Relaxed structures: Sr2TaN3

In Sr2TaN3, one N atom in 12 (site 1 of 4) was replaced by P, As or Se. All runs used one cell of 24 atoms, in which the atoms and the lattice relaxed.

Sr2TaN3 (C2/c), relaxed in vdW-DF-cx (SIESTA):
{"group": "C2/c", "cell": {"a": 5.96, "b": 11.256, "c": 12.563, "beta": 92.59}, "sites": [["N", "4e", 0, 0.0015, 0.75], ["N", "4e", 0, 0.4115, 0.25], ["N", "8f", 0.1701, 0.3361, 0.8734], ["N", "8f", 0.2124, 0.0933, 0.5393], ["Sr", "8f", 0.2329, 0.1156, 0.9236], ["Sr", "8f", 0.24, 0.2024, 0.3574], ["Ta", "8f", 0.2327, 0.4988, 0.8364]]}

P substituting for N (site 1 of 4) in Sr2TaN3 (C2/c), 1 in 12, relaxed in HSE06 (our DFT code):
24
Lattice="-6.2468 0 -0.0815 -3.1234 5.6234 -0.0408 0.3481 0 -12.8691" pbc="T T T"
N -4.793 1.001 -12.434
Sr -1.043 1.343 -12.049
N -6.944 3.843 -11.579
Sr -4.454 3.45 -11.265
Ta -7.56 5.522 -10.988
P -2.862 1.267 -9.693
N -2.862 5.338 -9.693
Ta -4.411 5.522 -8.479
Sr -7.518 3.45 -8.202
N -5.028 3.843 -7.887
Sr -4.682 1.343 -7.336
N -0.932 1.001 -6.951
N -7.921 4.533 -5.888
Sr -4.339 4.313 -5.422
N -4.011 1.796 -4.87
Sr -1.453 2.213 -4.667
Ta -4.471 0.012 -4.348
N -6.16 0.052 -3.299
N -6.16 4.771 -3.299
Ta -1.602 0.012 -2.168
Sr -4.62 2.213 -1.849
N -2.061 1.796 -1.646
Sr -7.981 4.313 -1.176
N -4.398 4.533 -0.709

P substituting for N (site 1 of 4) in Sr2TaN3 (C2/c), 1 in 12, relaxed in PBEsol (VASP):
24
Lattice="-6.2021 0 -0.0662 -3.1011 5.5875 -0.0331 0.3762 0 -12.795" pbc="T T T"
N -4.727 1.001 -12.368
Sr -1.013 1.321 -11.973
N -6.853 3.798 -11.505
Sr -4.384 3.423 -11.184
Ta -7.466 5.488 -10.9
P -2.819 1.287 -9.629
N -2.819 5.307 -9.629
Ta -4.374 5.488 -8.425
Sr -7.456 3.423 -8.141
N -4.987 3.798 -7.82
Sr -4.625 1.321 -7.286
N -0.911 1.001 -6.891
N -7.864 4.517 -5.855
Sr -4.29 4.292 -5.377
N -3.933 1.796 -4.833
Sr -1.4 2.22 -4.618
Ta -4.415 0.011 -4.303
N -6.108 0.069 -3.265
N -6.108 4.658 -3.265
Ta -1.599 0.011 -2.161
Sr -4.614 2.22 -1.846
N -2.081 1.796 -1.631
Sr -7.926 4.292 -1.153
N -4.352 4.517 -0.675

P substituting for N (site 1 of 4) in Sr2TaN3 (C2/c), 1 in 12, relaxed in r2SCAN (our DFT code):
24
Lattice="-6.2437 0 -0.0771 -3.1218 5.6244 -0.0385 0.3572 0 -12.8743" pbc="T T T"
N -4.778 1.002 -12.444
Sr -1.039 1.338 -12.056
N -6.935 3.837 -11.576
Sr -4.439 3.45 -11.257
Ta -7.546 5.525 -10.985
P -2.854 1.261 -9.694
N -2.854 5.343 -9.694
Ta -4.405 5.525 -8.48
Sr -7.512 3.45 -8.209
N -5.017 3.837 -7.89
Sr -4.668 1.338 -7.333
N -0.93 1.002 -6.944
N -7.91 4.544 -5.893
Sr -4.336 4.318 -5.419
N -4.001 1.8 -4.857
Sr -1.433 2.225 -4.652
Ta -4.462 0.009 -4.341
N -6.154 0.048 -3.296
N -6.154 4.742 -3.296
Ta -1.603 0.009 -2.173
Sr -4.633 2.225 -1.863
N -2.064 1.8 -1.657
Sr -7.972 4.318 -1.172
N -4.399 4.544 -0.698

P substituting for N (site 1 of 4) in Sr2TaN3 (C2/c), 1 in 12, relaxed in vdW-DF-cx (SIESTA):
24
Lattice="-6.1836 0 -0.0561 -3.0918 5.6174 -0.0281 0.3965 0 -12.8358" pbc="T T T"
N -4.672 1.008 -12.412
Sr -1.003 1.321 -12.009
N -6.834 3.806 -11.498
Sr -4.346 3.444 -11.189
Ta -7.424 5.524 -10.926
P -2.794 1.294 -9.655
N -2.794 5.378 -9.655
Ta -4.349 5.524 -8.44
Sr -7.426 3.444 -8.177
N -4.938 3.806 -7.868
Sr -4.586 1.321 -7.301
N -0.917 1.008 -6.898
N -7.812 4.547 -5.873
Sr -4.285 4.315 -5.39
N -3.932 1.811 -4.813
Sr -1.367 2.241 -4.604
Ta -4.391 0.005 -4.311
N -6.084 0.036 -3.265
N -6.084 4.655 -3.265
Ta -1.594 0.005 -2.163
Sr -4.619 2.241 -1.871
N -2.053 1.811 -1.661
Sr -7.884 4.315 -1.14
N -4.357 4.547 -0.657

As substituting for N (site 1 of 4) in Sr2TaN3 (C2/c), 1 in 12, relaxed in HSE06 (our DFT code):
24
Lattice="-6.2863 0 -0.1038 -3.1432 5.6223 -0.0519 0.3052 0 -12.9502" pbc="T T T"
N -4.896 0.995 -12.536
Sr -1.089 1.35 -12.169
N -7.038 3.844 -11.728
Sr -4.556 3.469 -11.389
Ta -7.677 5.501 -11.109
As -2.914 1.303 -9.765
N -2.914 5.288 -9.765
Ta -4.438 5.501 -8.524
Sr -7.559 3.469 -8.243
N -5.077 3.844 -7.905
Sr -4.739 1.35 -7.36
N -0.933 0.995 -6.993
N -7.987 4.53 -5.93
Sr -4.367 4.315 -5.455
N -4.047 1.794 -4.905
Sr -1.486 2.206 -4.703
Ta -4.512 0.012 -4.381
N -6.21 0.056 -3.341
N -6.21 4.785 -3.341
Ta -1.622 0.012 -2.198
Sr -4.648 2.206 -1.875
N -2.087 1.794 -1.673
Sr -8.053 4.315 -1.228
N -4.433 4.53 -0.753

As substituting for N (site 1 of 4) in Sr2TaN3 (C2/c), 1 in 12, relaxed in PBEsol (VASP):
24
Lattice="-6.2406 0 -0.0878 -3.1203 5.5848 -0.0439 0.3347 0 -12.8771" pbc="T T T"
N -4.827 0.995 -12.47
Sr -1.059 1.326 -12.095
N -6.945 3.797 -11.654
Sr -4.483 3.441 -11.31
Ta -7.581 5.466 -11.022
As -2.869 1.325 -9.702
N -2.869 5.254 -9.702
Ta -4.398 5.466 -8.469
Sr -7.496 3.441 -8.182
N -5.034 3.797 -7.838
Sr -4.68 1.326 -7.309
N -0.912 0.995 -6.933
N -7.927 4.514 -5.896
Sr -4.317 4.293 -5.41
N -3.966 1.793 -4.867
Sr -1.43 2.213 -4.653
Ta -4.454 0.011 -4.334
N -6.157 0.074 -3.307
N -6.157 4.668 -3.307
Ta -1.619 0.011 -2.192
Sr -4.644 2.213 -1.873
N -2.107 1.793 -1.659
Sr -7.997 4.293 -1.204
N -4.386 4.514 -0.718

As substituting for N (site 1 of 4) in Sr2TaN3 (C2/c), 1 in 12, relaxed in r2SCAN (our DFT code):
24
Lattice="-6.2813 0 -0.0981 -3.1407 5.6233 -0.0491 0.3166 0 -12.9525" pbc="T T T"
N -4.876 0.996 -12.542
Sr -1.084 1.345 -12.171
N -7.023 3.839 -11.718
Sr -4.535 3.468 -11.377
Ta -7.658 5.505 -11.102
As -2.903 1.298 -9.763
N -2.903 5.292 -9.763
Ta -4.43 5.505 -8.523
Sr -7.553 3.468 -8.248
N -5.065 3.839 -7.906
Sr -4.723 1.345 -7.355
N -0.93 0.996 -6.985
N -7.973 4.542 -5.932
Sr -4.363 4.32 -5.451
N -4.033 1.798 -4.891
Sr -1.463 2.218 -4.686
Ta -4.5 0.01 -4.372
N -6.202 0.053 -3.336
N -6.202 4.755 -3.336
Ta -1.623 0.01 -2.202
Sr -4.66 2.218 -1.889
N -2.09 1.798 -1.684
Sr -8.041 4.32 -1.222
N -4.431 4.542 -0.74

As substituting for N (site 1 of 4) in Sr2TaN3 (C2/c), 1 in 12, relaxed in vdW-DF-cx (SIESTA):
24
Lattice="-6.2224 0 -0.0768 -3.1112 5.6143 -0.0384 0.3571 0 -12.9187" pbc="T T T"
N -4.774 1.003 -12.513
Sr -1.048 1.326 -12.131
N -6.921 3.808 -11.653
Sr -4.442 3.46 -11.318
Ta -7.538 5.501 -11.048
As -2.843 1.333 -9.727
N -2.843 5.315 -9.727
Ta -4.371 5.501 -8.484
Sr -7.467 3.46 -8.214
N -4.988 3.808 -7.879
Sr -4.639 1.326 -7.324
N -0.913 1.003 -6.942
N -7.877 4.545 -5.912
Sr -4.31 4.317 -5.422
N -3.96 1.807 -4.847
Sr -1.391 2.236 -4.637
Ta -4.428 0.006 -4.341
N -6.133 0.046 -3.306
N -6.133 4.659 -3.306
Ta -1.615 0.006 -2.195
Sr -4.653 2.236 -1.899
N -2.084 1.807 -1.689
Sr -7.956 4.317 -1.191
N -4.389 4.545 -0.701

Se substituting for N (site 1 of 4) in Sr2TaN3 (C2/c), 1 in 12, spin-polarized, relaxed in HSE06 (our DFT code):
24
Lattice="-6.1578 0 -0.0736 -3.0789 5.6215 -0.0368 0.3591 0 -13.1618" pbc="T T T"
N -4.691 1.021 -12.728
Sr -1.052 1.306 -12.38
N -6.875 3.816 -11.926
Sr -4.366 3.469 -11.642
Ta -7.476 5.48 -11.298
Se -2.81 1.375 -9.908
N -2.81 5.289 -9.908
Ta -4.301 5.48 -8.592
Sr -7.411 3.469 -8.248
N -4.902 3.816 -7.963
Sr -4.567 1.306 -7.436
N -0.928 1.021 -7.088
N -7.781 4.536 -5.955
Sr -4.281 4.312 -5.512
N -3.937 1.802 -4.96
Sr -1.391 2.217 -4.758
Ta -4.394 0.023 -4.42
N -6.068 0.079 -3.364
N -6.068 4.752 -3.364
Ta -1.585 0.023 -2.235
Sr -4.588 2.217 -1.897
N -2.041 1.802 -1.694
Sr -7.855 4.312 -1.216
N -4.355 4.536 -0.773

Se substituting for N (site 1 of 4) in Sr2TaN3 (C2/c), 1 in 12, spin-polarized, relaxed in PBEsol (VASP):
24
Lattice="-6.1165 0 -0.053 -3.0583 5.5988 -0.0265 0.3989 0 -12.9984" pbc="T T T"
N -4.606 0.994 -12.551
Sr -0.994 1.284 -12.2
N -6.784 3.78 -11.728
Sr -4.294 3.452 -11.463
Ta -7.338 5.471 -11.082
Se -2.759 1.484 -9.775
N -2.759 5.296 -9.775
Ta -4.297 5.471 -8.521
Sr -7.34 3.452 -8.14
N -4.85 3.78 -7.876
Sr -4.525 1.284 -7.351
N -0.912 0.994 -6.999
N -7.724 4.526 -5.889
Sr -4.226 4.299 -5.447
N -3.864 1.799 -4.886
Sr -1.34 2.225 -4.67
Ta -4.335 0.014 -4.343
N -6.017 0.083 -3.303
N -6.017 4.635 -3.303
Ta -1.582 0.014 -2.209
Sr -4.577 2.225 -1.882
N -2.053 1.799 -1.666
Sr -7.808 4.299 -1.158
N -4.309 4.526 -0.716

Se substituting for N (site 1 of 4) in Sr2TaN3 (C2/c), 1 in 12, spin-polarized, relaxed in r2SCAN (our DFT code):
24
Lattice="-6.1501 0 -0.0677 -3.0751 5.6261 -0.0338 0.3713 0 -13.1547" pbc="T T T"
N -4.666 1.015 -12.724
Sr -1.042 1.302 -12.371
N -6.86 3.813 -11.904
Sr -4.344 3.471 -11.619
Ta -7.446 5.49 -11.277
Se -2.797 1.395 -9.9
N -2.797 5.298 -9.9
Ta -4.297 5.49 -8.591
Sr -7.4 3.471 -8.248
N -4.884 3.813 -7.964
Sr -4.551 1.302 -7.428
N -0.928 1.015 -7.075
N -7.762 4.548 -5.955
Sr -4.275 4.32 -5.507
N -3.925 1.806 -4.941
Sr -1.37 2.23 -4.734
Ta -4.38 0.019 -4.409
N -6.057 0.071 -3.356
N -6.057 4.724 -3.356
Ta -1.584 0.019 -2.236
Sr -4.594 2.23 -1.911
N -2.04 1.806 -1.704
Sr -7.84 4.32 -1.206
N -4.353 4.548 -0.758

Se substituting for N (site 1 of 4) in Sr2TaN3 (C2/c), 1 in 12, spin-polarized, relaxed in vdW-DF-cx (SIESTA):
24
Lattice="-6.0831 0 -0.044 -3.0415 5.6327 -0.022 0.417 0 -13.0744" pbc="T T T"
N -4.536 1.003 -12.632
Sr -0.99 1.289 -12.28
N -6.76 3.788 -11.773
Sr -4.247 3.477 -11.513
Ta -7.285 5.502 -11.148
Se -2.729 1.491 -9.828
N -2.729 5.353 -9.828
Ta -4.256 5.502 -8.551
Sr -7.293 3.477 -8.187
N -4.781 3.788 -7.927
Sr -4.468 1.289 -7.376
N -0.922 1.003 -7.024
N -7.648 4.562 -5.918
Sr -4.214 4.33 -5.471
N -3.858 1.82 -4.875
Sr -1.305 2.25 -4.666
Ta -4.3 0.011 -4.362
N -5.979 0.048 -3.313
N -5.979 4.638 -3.313
Ta -1.575 0.011 -2.22
Sr -4.57 2.25 -1.915
N -2.017 1.82 -1.707
Sr -7.744 4.33 -1.154
N -4.31 4.562 -0.707
